Relaxed structures: Sn5Ge4Si

In Sn5Ge4Si, every Si atom was replaced by C or Pb. Each began in the structure of Sn5Ge4Si, and the atoms and the lattice relaxed within its symmetry.

Sn5Ge4Si (R3m), relaxed in PBEsol:
{"group": "R3m", "cell": {"a": 4.302, "c": 53.053}, "sites": [["Ge", "3a", 0, 0, 0.3537], ["Ge", "3a", 0, 0, 0.4001], ["Ge", "3a", 0, 0, 0.747], ["Ge", "3a", 0, 0, 0.7935], ["Si", "3a", 0, 0, 0.9545], ["Sn", "3a", 0, 0, 0.0035], ["Sn", "3a", 0, 0, 0.1436], ["Sn", "3a", 0, 0, 0.1967], ["Sn", "3a", 0, 0, 0.5521], ["Sn", "3a", 0, 0, 0.6053]]}
